Trigonal ScTiHfN from first principles

ScTiHfN was built from ScTiSnN (P-3m1) by replacing Sn by Hf.

Structure relaxed by r2SCAN in our DFT code. Also run on that structure: RPA@r2SCAN (VASP). Relaxed separately: the hybrid HSE06 (our DFT code) and PBEsol (our DFT code).

Computing times, on virtual CPUs of a shared AMD EPYC server
Method | k-points | One run
r2SCAN (our DFT code) | 12×12×3 | 50 s on 1 CPU
PBEsol (our DFT code) | 12×12×3 | 37 s on 1 CPU
SCAN+rVV10 (VASP) | 12×12×3 | not given
TPSS (VASP) | 12×12×3 | not given
HSE06 (our DFT code) | 10×10×3 | 47 s on 6 CPUs
RPA@r2SCAN (VASP) | n/a | not given
One run is the wall time to compute the 8-atom cell from scratch, at fixed geometry with those k-points, plus any analysis of its bands, orbitals and charges, which differs between methods. The RPA's time for a cell covers about twenty starts of its program, on the primitive cell and several k-meshes, which count as one run.

The RPA's numerical error is about 5 meV per atom in a crystal with a clear gap and 15 in one without, or at times three times that, so it doesn't resolve smaller differences. HSE06 tends to make a metal's bands too wide and its moments too large, so a GGA is often nearer to measurement. The density of states is a broadened average over interpolated bands, and can be 20% or more from the value at the Fermi level itself.

The crystal is trigonal (P-3m1). Its primitive cell in POSCAR format:
ScTiHfN
1.0
3.0979 0 0
-1.5489 2.6829 0
0 0 15.4363
N Sc Ti Hf
2 2 2 2
Direct
0 0 0
0 0 0.5
0.3333 0.6667 0.0818
0.6667 0.3333 0.9182
0.3333 0.6667 0.4259
0.6667 0.3333 0.5741
0.3333 0.6667 0.737
0.6667 0.3333 0.263

Property | Method and value
Formation energy (eV/atom) | r2SCAN gives −1.000, HSE06 gives −0.940, PBEsol gives −0.992, RPA@r2SCAN gives −0.905
Volume per atom (Å³) | r2SCAN gives 16.04, HSE06 gives 16.02, PBEsol gives 15.60
Bulk modulus (GPa) | r2SCAN gives 127, HSE06 gives 130, PBEsol gives 127
Density of states at E_F (states/eV per atom) | r2SCAN gives 0.72, HSE06 gives 0.58, PBEsol gives 0.72
Shear modulus (GPa) | r2SCAN gives 59, PBEsol gives 60
Debye temperature from elasticity (K) | r2SCAN gives 372, PBEsol gives 375
Highest phonon at Γ (cm⁻¹) | HSE06 gives 504, PBEsol gives 543

It has no band gap in r2SCAN, and the states at the Fermi level are mainly Ti d, Hf d and Sc d. It has none in HSE06 either.

At 0 K, PBEsol finds no imaginary vibration at the zone centre.